Computed properties of Fe3RuAl12 (Amm2)

Fe3RuAl12 was derived from FeAl3 (P42/mnm) by replacing 25% of the Fe by Ru in an ordered pattern.

How was it computed?
We optimised the atoms and lattice with plane-wave HSE06 in VASP, keeping the symmetry. For comparison we relaxed it with r2SCAN (VASP) and the machine-learned potential SevenNet-0.

Computing times, on virtual CPUs of a shared AMD EPYC server
Method | k-points | One run
HSE06 (VASP) | 2×2×2 | 8.3 min on 2 CPUs
r2SCAN (VASP) | 4×4×4 | 3.9 min on 1 CPU
B1WC (VASP) | 2×2×2 | 4.8 min on 2 CPUs
SevenNet-0 | n/a | under 1 s on 1 CPU
One run is the wall time to compute the 16-atom cell from scratch, at fixed geometry with those k-points, plus any analysis of its bands, orbitals and charges, which differs between methods. Semilocal runs correct the energies, forces and stresses of HSE06 (VASP) for a coarse k-mesh, and a single run's time leaves them out.

The properties listed below are for a state with no moment on Fe. Optical values are for the mean permittivity over polarisations, from direct transitions, broadened by 0.1 eV or more, and lack excitons, local fields and phonons. They have a k-mesh of their own (6×6×6), which can leave them a few per cent off. For HSE06 they come from its own bands, often on a coarser mesh. The onset of absorption is not the band gap. In tests on known crystals, it was typically 23% too low in PBEsol and 8% too low in r2SCAN, but 9% too high with the hybrid HSE06. The HSE06 k-mesh is coarse, which can put its gap about 0.1 eV off.

Where are the atoms?
The crystal is orthorhombic (Amm2). Its primitive cell in extended XYZ format, in Å:
16
Lattice="6.2717 0.0075 0 0.0075 6.2717 0 0 0 6.3331" pbc="T T T"
Al 6.202 3.163 0
Al 0.032 3.094 3.167
Al 3.094 0.032 3.167
Al 3.163 6.202 0
Al 2.228 2.228 1.679
Al 4.141 4.141 4.63
Al 0.96 5.252 4.806
Al 5.252 0.96 1.528
Al 4.141 4.141 1.703
Al 2.228 2.228 4.655
Al 5.252 0.96 4.806
Al 0.96 5.252 1.528
Ru 0.979 0.979 0
Fe 5.292 5.292 0
Fe 2.183 4.126 3.167
Fe 4.126 2.183 3.167

What is known of its stability?
At 0 K, SevenNet-0 finds a vibration that is very soft or unstable. Its HSE06 energy of mixing from FeAl3 and RuAl3 in the P42/mnm structure is +3 meV/atom.

What does the calculation predict?
Property | Method and value
Band gap (eV) | HSE06 gives 0.51, r2SCAN gives 0.11
Formation energy (eV/atom) | HSE06 gives −0.220, r2SCAN gives −0.294, SevenNet-0 gives −0.385
Volume per atom (Å³) | HSE06 gives 15.57, r2SCAN gives 15.70, SevenNet-0 gives 16.20
Onset of strong absorption (10 per μm), in eV | HSE06 gives 1.51, r2SCAN gives 1.07
Reflectance at 589 nm (%) | HSE06 gives 44.5, r2SCAN gives 47.3

In HSE06 the gap is indirect; the valence edge is mainly Fe d and Al p.